Relaxed structures: InSc3O6

In InSc3O6, a fraction x of the Sc atoms was replaced by Al. Every composition used one cell of 10 atoms with 3 of these sites, and the atoms and the lattice relaxed.

InSc2AlO6 (R3), relaxed in PBEsol (VASP):
{"group": "R3", "cell": {"a": 5.218, "c": 13.994}, "sites": [["Al", "3a", 0, 0, 0.652], ["In", "3a", 0, 0, 0.8652], ["O", "9b", 0.0059, 0.3842, 0.918], ["O", "9b", 0.0161, 0.7171, 0.7427], ["Sc", "3a", 0, 0, 0.1438], ["Sc", "3a", 0, 0, 0.357]]}
